Relaxed structures: LaYO3

In LaYO3, one Y atom in 6 was replaced by Sr or Ba. All runs used one cell of 30 atoms, in which the atoms and the lattice relaxed.

LaYO3 (R32), relaxed in r2SCAN+rVV10:
{"group": "R32", "cell": {"a": 6.023, "c": 15.145}, "sites": [["La", "6c", 0, 0, 0.1144], ["O", "9d", 0, 0.3069, 0], ["O", "9e", 0, 0.7265, 0.5], ["Y", "6c", 0, 0, 0.3912]]}

Sr substituting for Y in LaYO3 (R32), 1 in 6, spin-polarized, relaxed in r2SCAN:
30
Lattice="-6.0581 0 0 -3.029 -5.2465 0 0 0 15.3861" pbc="T T T"
Y -3.029 -1.749 0.867
La 0 0 1.642
O -2.227 -3.217 2.51
O -4.701 -1.709 2.51
O -2.159 -0.32 2.51
La -6.058 -3.498 3.389
Y -3.029 -1.749 4.182
O -6.733 -5.108 5.114
O -4.326 -3.277 5.114
O -7.115 -2.108 5.114
Sr 0 0 5.91
La -6.058 -3.498 6.865
O -4.738 -5.21 7.847
O -8.201 -3.785 7.847
O -5.235 -1.498 7.847
La -3.029 -1.749 8.559
Y 0 0 9.394
O -3.934 -3.359 10.336
O -1.183 -1.727 10.336
O -3.971 -0.16 10.336
Y -6.058 -3.498 11.15
La -3.029 -1.749 12.038
O -5.226 -4.919 12.817
O -7.705 -3.507 12.817
O -5.243 -2.066 12.817
La 0 0 13.573
Y -6.058 -3.498 14.462
O -3.946 -3.618 15.323
O -0.952 -1.608 15.323
O -4.19 -0.02 15.323

Sr substituting for Y in LaYO3 (R32), 1 in 6, spin-polarized, relaxed in PBEsol:
30
Lattice="-6.0154 0 0 -3.0077 -5.2095 0 0 0 15.2429" pbc="T T T"
Y -3.008 -1.736 0.85
La 0 0 1.631
O -2.208 -3.189 2.478
O -4.666 -1.703 2.478
O -2.15 -0.318 2.478
La -6.015 -3.473 3.352
Y -3.008 -1.736 4.144
O -6.692 -5.064 5.056
O -4.3 -3.264 5.056
O -7.055 -2.092 5.056
Sr 0 0 5.86
La -6.015 -3.473 6.8
O -4.708 -5.171 7.776
O -8.139 -3.757 7.776
O -5.199 -1.492 7.776
La -3.008 -1.736 8.49
Y 0 0 9.309
O -3.898 -3.329 10.249
O -1.183 -1.711 10.249
O -3.942 -0.169 10.249
Y -6.015 -3.473 11.041
La -3.008 -1.736 11.932
O -5.193 -4.883 12.702
O -7.648 -3.48 12.702
O -5.205 -2.056 12.702
La 0 0 13.446
Y -6.015 -3.473 14.334
O -3.91 -3.605 15.178
O -0.939 -1.584 15.178
O -4.174 -0.021 15.178

Sr substituting for Y in LaYO3 (R32), 1 in 6, spin-polarized, relaxed in r2SCAN+rVV10:
30
Lattice="-6.049 0 0 -3.0245 -5.2386 0 0 0 15.258" pbc="T T T"
Y -3.024 -1.746 0.853
La 0 0 1.634
O -2.224 -3.21 2.491
O -4.693 -1.707 2.491
O -2.157 -0.321 2.491
La -6.049 -3.492 3.349
Y -3.024 -1.746 4.155
O -6.725 -5.098 5.077
O -4.321 -3.274 5.077
O -7.102 -2.104 5.077
Sr 0 0 5.852
La -6.049 -3.492 6.82
O -4.726 -5.202 7.781
O -8.191 -3.784 7.781
O -5.23 -1.492 7.781
La -3.024 -1.746 8.481
Y 0 0 9.326
O -3.923 -3.351 10.251
O -1.185 -1.722 10.251
O -3.965 -0.166 10.251
Y -6.049 -3.492 11.046
La -3.024 -1.746 11.956
O -5.219 -4.908 12.707
O -7.689 -3.503 12.707
O -5.238 -2.066 12.707
La 0 0 13.443
Y -6.049 -3.492 14.346
O -3.937 -3.613 15.192
O -0.952 -1.603 15.192
O -4.185 -0.023 15.192

Ba substituting for Y in LaYO3 (R32), 1 in 6, spin-polarized, relaxed in r2SCAN:
30
Lattice="-6.0794 0 0 -3.0397 -5.2649 0 0 0 15.4432" pbc="T T T"
Y -3.04 -1.755 0.858
La 0 0 1.575
O -2.254 -3.255 2.514
O -4.731 -1.686 2.514
O -2.134 -0.324 2.514
La -6.079 -3.51 3.396
Y -3.04 -1.755 4.152
O -6.573 -5.131 5.146
O -4.428 -3.127 5.146
O -7.236 -2.272 5.146
Ba 0 0 5.778
La -6.079 -3.51 6.935
O -4.768 -5.22 7.933
O -8.216 -3.791 7.933
O -5.254 -1.519 7.933
La -3.04 -1.755 8.636
Y 0 0 9.447
O -3.94 -3.372 10.408
O -1.189 -1.726 10.408
O -3.99 -0.167 10.408
Y -6.079 -3.51 11.196
La -3.04 -1.755 12.108
O -5.242 -4.931 12.863
O -7.729 -3.524 12.863
O -5.267 -2.074 12.863
La 0 0 13.582
Y -6.079 -3.51 14.499
O -3.955 -3.614 15.354
O -0.972 -1.618 15.354
O -4.192 -0.033 15.354

Ba substituting for Y in LaYO3 (R32), 1 in 6, spin-polarized, relaxed in PBEsol:
30
Lattice="-6.0369 0 0 -3.0184 -5.2281 0 0 0 15.287" pbc="T T T"
Y -3.018 -1.743 0.841
La 0 0 1.566
O -2.232 -3.226 2.479
O -4.696 -1.682 2.479
O -2.127 -0.32 2.479
La -6.037 -3.485 3.362
Y -3.018 -1.743 4.114
O -6.537 -5.089 5.091
O -4.398 -3.117 5.091
O -7.176 -2.25 5.091
Ba 0 0 5.736
La -6.037 -3.485 6.868
O -4.734 -5.182 7.854
O -8.157 -3.765 7.854
O -5.219 -1.509 7.854
La -3.018 -1.743 8.547
Y 0 0 9.356
O -3.906 -3.341 10.309
O -1.191 -1.712 10.309
O -3.959 -0.175 10.309
Y -6.037 -3.485 11.075
La -3.018 -1.743 11.986
O -5.209 -4.895 12.735
O -7.671 -3.497 12.735
O -5.23 -2.064 12.735
La 0 0 13.444
Y -6.037 -3.485 14.36
O -3.918 -3.601 15.194
O -0.959 -1.593 15.194
O -4.178 -0.034 15.194

Ba substituting for Y in LaYO3 (R32), 1 in 6, spin-polarized, relaxed in r2SCAN+rVV10:
30
Lattice="-6.0708 0 0 -3.0354 -5.2575 0 0 0 15.2998" pbc="T T T"
Y -3.035 -1.752 0.848
La 0 0 1.562
O -2.252 -3.252 2.498
O -4.725 -1.681 2.498
O -2.129 -0.325 2.498
La -6.071 -3.505 3.362
Y -3.035 -1.752 4.128
O -6.558 -5.123 5.116
O -4.426 -3.118 5.116
O -7.229 -2.274 5.116
Ba 0 0 5.706
La -6.071 -3.505 6.89
O -4.751 -5.215 7.857
O -8.212 -3.793 7.857
O -5.25 -1.507 7.857
La -3.035 -1.752 8.537
Y 0 0 9.369
O -3.931 -3.362 10.307
O -1.193 -1.723 10.307
O -3.982 -0.172 10.307
Y -6.071 -3.505 11.076
La -3.035 -1.752 12.012
O -5.235 -4.919 12.736
O -7.714 -3.522 12.736
O -5.264 -2.074 12.736
La 0 0 13.434
Y -6.071 -3.505 14.367
O -3.946 -3.607 15.205
O -0.974 -1.613 15.205
O -4.186 -0.037 15.205
